Relaxed structures: Ti2V2C3N

One point defect at a time was put into Ti2V2C3N: V-on-Ti antisite; V vacancy; N interstitial. The perfect cell has 32 atoms. Its lattice was held, and the atoms relaxed.

A neutral V-on-Ti antisite in Ti2V2C3N (R-3m), 32-atom cell, relaxed in r2SCAN:
{"group": "R3m", "cell": {"a": 5.96, "c": 29.12}, "sites": [["C", "3a", 0, 0, 0.0001], ["C", "3a", 0, 0, 0.2521], ["C", "3a", 0, 0, 0.7482], ["C", "9b", 0.0001, 0.5001, 0.252], ["C", "9b", 0.0006, 0.5003, 0.0003], ["C", "9b", 0.0035, 0.5017, 0.7484], ["N", "3a", 0, 0, 0.4999], ["N", "9b", 0.1674, 0.3348, 0.833], ["Ti", "3a", 0, 0, 0.8775], ["Ti", "9b", 0.0013, 0.5007, 0.8762], ["Ti", "9b", 0.1678, 0.3356, 0.4572], ["V", "3a", 0, 0, 0.1198], ["V", "3a", 0, 0, 0.376], ["V", "3a", 0, 0, 0.625], ["V", "9b", 0.0003, 0.5002, 0.3739], ["V", "9b", 0.167, 0.3339, 0.9595]]}

A neutral V-on-Ti antisite in Ti2V2C3N (R-3m), 32-atom cell, relaxed in PBEsol:
{"group": "R3m", "cell": {"a": 5.918, "c": 28.925}, "sites": [["C", "3a", 0, 0, 0.2479], ["C", "3a", 0, 0, 0.5001], ["C", "3a", 0, 0, 0.7523], ["C", "9b", 0.0006, 0.5003, 0.5003], ["C", "9b", 0.0036, 0.5018, 0.2482], ["C", "9b", 0.1667, 0.3334, 0.0855], ["N", "3a", 0, 0, 0.9999], ["N", "9b", 0.1677, 0.3355, 0.3329], ["Ti", "3a", 0, 0, 0.377], ["Ti", "9b", 0.001, 0.5005, 0.376], ["Ti", "9b", 0.1676, 0.3352, 0.9573], ["V", "3a", 0, 0, 0.1253], ["V", "3a", 0, 0, 0.6206], ["V", "3a", 0, 0, 0.8757], ["V", "9b", 0.1667, 0.3334, 0.2074], ["V", "9b", 0.1667, 0.3335, 0.4594]]}

A neutral V vacancy in Ti2V2C3N (R-3m), 32-atom cell, relaxed in r2SCAN:
{"group": "R3m", "cell": {"a": 5.96, "c": 29.12}, "sites": [["C", "3a", 0, 0, 0.2475], ["C", "3a", 0, 0, 0.5], ["C", "3a", 0, 0, 0.7527], ["C", "9b", 0.0013, 0.5006, 0.5], ["C", "9b", 0.1676, 0.3352, 0.5812], ["C", "9b", 0.171, 0.3421, 0.0846], ["N", "3a", 0, 0, 0.0006], ["N", "9b", 0.167, 0.3341, 0.3329], ["Ti", "3a", 0, 0, 0.376], ["Ti", "3a", 0, 0, 0.6225], ["Ti", "9b", 0.1669, 0.3338, 0.9563], ["Ti", "9b", 0.1695, 0.339, 0.7126], ["V", "3a", 0, 0, 0.8758], ["V", "9b", 0.0052, 0.5026, 0.8717], ["V", "9b", 0.1672, 0.3344, 0.4604]]}

A neutral V vacancy in Ti2V2C3N (R-3m), 32-atom cell, relaxed in PBEsol:
{"group": "R3m", "cell": {"a": 5.918, "c": 28.925}, "sites": [["C", "3a", 0, 0, 0.2473], ["C", "3a", 0, 0, 0.5], ["C", "3a", 0, 0, 0.7528], ["C", "9b", 0.1669, 0.3338, 0.8331], ["C", "9b", 0.1674, 0.3349, 0.5809], ["C", "9b", 0.1701, 0.3402, 0.0853], ["N", "3a", 0, 0, 0.0005], ["N", "9b", 0.1669, 0.3338, 0.3332], ["Ti", "3a", 0, 0, 0.3756], ["Ti", "3a", 0, 0, 0.6228], ["Ti", "9b", 0.1667, 0.3335, 0.9565], ["Ti", "9b", 0.169, 0.338, 0.712], ["V", "3a", 0, 0, 0.8756], ["V", "9b", 0.0044, 0.5022, 0.8721], ["V", "9b", 0.1667, 0.3335, 0.46]]}

A neutral N interstitial in Ti2V2C3N (R-3m), 32-atom cell, relaxed in r2SCAN:
{"group": "R3m", "cell": {"a": 5.96, "c": 29.12}, "sites": [["C", "3a", 0, 0, 0.2394], ["C", "3a", 0, 0, 0.4991], ["C", "3a", 0, 0, 0.7542], ["C", "9b", 0.0005, 0.5003, 0.2485], ["C", "9b", 0.0011, 0.5005, 0.5002], ["C", "9b", 0.1673, 0.3346, 0.0865], ["N", "3a", 0, 0, 0.0028], ["N", "3a", 0, 0, 0.2845], ["N", "9b", 0.1752, 0.3504, 0.3377], ["Ti", "3a", 0, 0, 0.3777], ["Ti", "3a", 0, 0, 0.6267], ["Ti", "9b", 0.0039, 0.502, 0.3794], ["Ti", "9b", 0.0241, 0.512, 0.6246], ["V", "3a", 0, 0, 0.1273], ["V", "3a", 0, 0, 0.8728], ["V", "9b", 0.0076, 0.5038, 0.1273], ["V", "9b", 0.1745, 0.349, 0.2047]]}

A neutral N interstitial in Ti2V2C3N (R-3m), 32-atom cell, relaxed in PBEsol:
{"group": "R3m", "cell": {"a": 5.918, "c": 28.925}, "sites": [["C", "3a", 0, 0, 0.2397], ["C", "3a", 0, 0, 0.4989], ["C", "3a", 0, 0, 0.7544], ["C", "9b", 0.0004, 0.5002, 0.2482], ["C", "9b", 0.0009, 0.5005, 0.5003], ["C", "9b", 0.1672, 0.3345, 0.0866], ["N", "3a", 0, 0, 0.0035], ["N", "3a", 0, 0, 0.2848], ["N", "9b", 0.1747, 0.3494, 0.3374], ["Ti", "3a", 0, 0, 0.3775], ["Ti", "3a", 0, 0, 0.6264], ["Ti", "9b", 0.0032, 0.5016, 0.379], ["Ti", "9b", 0.0254, 0.5127, 0.6251], ["V", "3a", 0, 0, 0.1272], ["V", "3a", 0, 0, 0.8733], ["V", "9b", 0.0058, 0.5029, 0.1271], ["V", "9b", 0.1748, 0.3495, 0.2048]]}
